Relaxed structures: Cs3RbCl4

One point defect at a time was put into Cs3RbCl4: Cs-on-Rb antisite; Rb-on-Cs antisite (site 2 of 2); Cl interstitial. The perfect cell has 32 atoms. Its lattice was held, and the atoms relaxed.

Cs3RbCl4 (Cmmm), relaxed in PBE (GPAW):
{"group": "Cmmm", "cell": {"a": 8.301, "b": 16.593, "c": 4.147}, "sites": [["Cl", "8q", 0.2435, 0.3775, 0.5], ["Cs", "2a", 0, 0, 0], ["Cs", "4i", 0, 0.2501, 0], ["Rb", "2b", 0, 0.5, 0]]}

A neutral Cs-on-Rb antisite in Cs3RbCl4 (Cmmm), 32-atom cell, relaxed in PBE (GPAW):
{"group": "C2/m", "cell": {"a": 11.735, "b": 16.593, "c": 11.735, "beta": 90.05}, "sites": [["Cl", "8j", 0.0032, 0.3757, 0.2504], ["Cl", "8j", 0.0033, 0.1219, 0.7463], ["Cl", "8j", 0.2461, 0.1221, 0.5033], ["Cl", "8j", 0.2494, 0.1241, 0.9968], ["Cs", "2a", 0, 0, 0], ["Cs", "2b", 0, 0.5, 0], ["Cs", "2d", 0, 0.5, 0.5], ["Cs", "4g", 0, 0.2495, 0], ["Cs", "4h", 0, 0.2493, 0.5], ["Cs", "4i", 0.2488, 0, 0.251], ["Cs", "8j", 0.2499, 0.2499, 0.7492], ["Rb", "2c", 0, 0, 0.5], ["Rb", "4i", 0.2477, 0, 0.748]]}

A neutral Rb-on-Cs antisite (site 2 of 2) in Cs3RbCl4 (Cmmm), 32-atom cell, relaxed in PBE (GPAW):
{"group": "C2/m", "cell": {"a": 11.735, "b": 16.593, "c": 11.735, "beta": 90.05}, "sites": [["Cl", "8j", 0.0033, 0.3771, 0.2462], ["Cl", "8j", 0.0033, 0.121, 0.7505], ["Cl", "8j", 0.246, 0.1227, 0.5033], ["Cl", "8j", 0.2491, 0.1211, 0.9967], ["Cs", "2d", 0, 0.5, 0.5], ["Cs", "4g", 0, 0.2494, 0], ["Cs", "4h", 0, 0.2493, 0.5], ["Cs", "4i", 0.2488, 0, 0.249], ["Cs", "8j", 0.2499, 0.2498, 0.7508], ["Rb", "2a", 0, 0, 0], ["Rb", "2b", 0, 0.5, 0], ["Rb", "2c", 0, 0, 0.5], ["Rb", "4i", 0.2479, 0, 0.7519]]}

A neutral Cl interstitial in Cs3RbCl4 (Cmmm), 32-atom cell, spin-polarized, relaxed in PBE (GPAW):
33
Lattice="5.5625 7.4242 4.1469 -9.2768 0 4.1469 3.7143 -7.4242 8.2939" pbc="T T T"
Cs -0.111 0.08 4.048
Cs 3.693 1.947 4.09
Rb -1.931 3.721 4.205
Cl 1.019 -2.168 6.191
Cl -6.584 -1.023 6.201
Cl -2.836 1.026 6.191
Cl 0.768 2.829 6.191
Cl -4.607 4.619 6.208
Cl 4.654 4.601 6.201
Cl -1.045 6.401 6.208
Cl -1.592 -2.96 6.278
Cl 3.218 -0.556 6.281
Rb -1.91 3.676 8.218
Cs 1.677 5.58 8.237
Cs -3.856 -1.856 8.347
Cs 5.574 -1.879 8.347
Cs 3.689 1.919 8.348
Cs -3.747 7.351 8.267
Cs -0.087 0.039 8.368
Rb 1.916 -3.968 8.565
Cl -2.773 0.96 10.325
Cl 0.786 2.741 10.325
Cl 0.853 -6.507 10.378
Cl -4.741 -4.651 10.39
Cl 4.584 -4.639 10.379
Cl -0.892 -2.872 10.399
Cl 2.724 -1.063 10.4
Cl 6.456 0.951 10.39
Rb -1.799 3.46 12.129
Cs -1.915 -5.58 12.441
Cs 5.503 -1.869 12.442
Cs -0.04 -0.058 12.44
Cs 3.614 1.783 12.492
